Relaxed structures: LiAgCl2

In LiAgCl2, every Li atom was replaced by Na or Cu. Each began in the structure of LiAgCl2, and the atoms and the lattice relaxed within its symmetry.

LiAgCl2 (P4/mmm), unstable to distortion according to a learned potential, relaxed in PBE (VASP):
{"group": "P4/mmm", "cell": {"a": 3.866, "c": 5.466}, "sites": [["Ag", "1d", 0.5, 0.5, 0.5], ["Cl", "1b", 0, 0, 0.5], ["Cl", "1c", 0.5, 0.5, 0], ["Li", "1a", 0, 0, 0]]}

LiAgCl2 (P4/mmm), unstable to distortion according to a learned potential, relaxed in rev-vdW-DF2 (Quantum ESPRESSO):
{"group": "P4/mmm", "cell": {"a": 3.825, "c": 5.424}, "sites": [["Ag", "1d", 0.5, 0.5, 0.5], ["Cl", "1b", 0, 0, 0.5], ["Cl", "1c", 0.5, 0.5, 0], ["Li", "1a", 0, 0, 0]]}

NaAgCl2 (P4/mmm), relaxed in PBE (VASP):
{"group": "P4/mmm", "cell": {"a": 3.991, "c": 5.624}, "sites": [["Ag", "1d", 0.5, 0.5, 0.5], ["Cl", "1b", 0, 0, 0.5], ["Cl", "1c", 0.5, 0.5, 0], ["Na", "1a", 0, 0, 0]]}

NaAgCl2 (P4/mmm), relaxed in rev-vdW-DF2 (Quantum ESPRESSO):
{"group": "P4/mmm", "cell": {"a": 3.943, "c": 5.567}, "sites": [["Ag", "1d", 0.5, 0.5, 0.5], ["Cl", "1b", 0, 0, 0.5], ["Cl", "1c", 0.5, 0.5, 0], ["Na", "1a", 0, 0, 0]]}

CuAgCl2 (P4/mmm), unstable to distortion according to a learned potential, relaxed in PBE (VASP):
{"group": "P4/mmm", "cell": {"a": 3.826, "c": 5.403}, "sites": [["Ag", "1d", 0.5, 0.5, 0.5], ["Cl", "1b", 0, 0, 0.5], ["Cl", "1c", 0.5, 0.5, 0], ["Cu", "1a", 0, 0, 0]]}

CuAgCl2 (P4/mmm), unstable to distortion according to a learned potential, relaxed in rev-vdW-DF2 (Quantum ESPRESSO):
{"group": "P4/mmm", "cell": {"a": 3.776, "c": 5.339}, "sites": [["Ag", "1d", 0.5, 0.5, 0.5], ["Cl", "1b", 0, 0, 0.5], ["Cl", "1c", 0.5, 0.5, 0], ["Cu", "1a", 0, 0, 0]]}
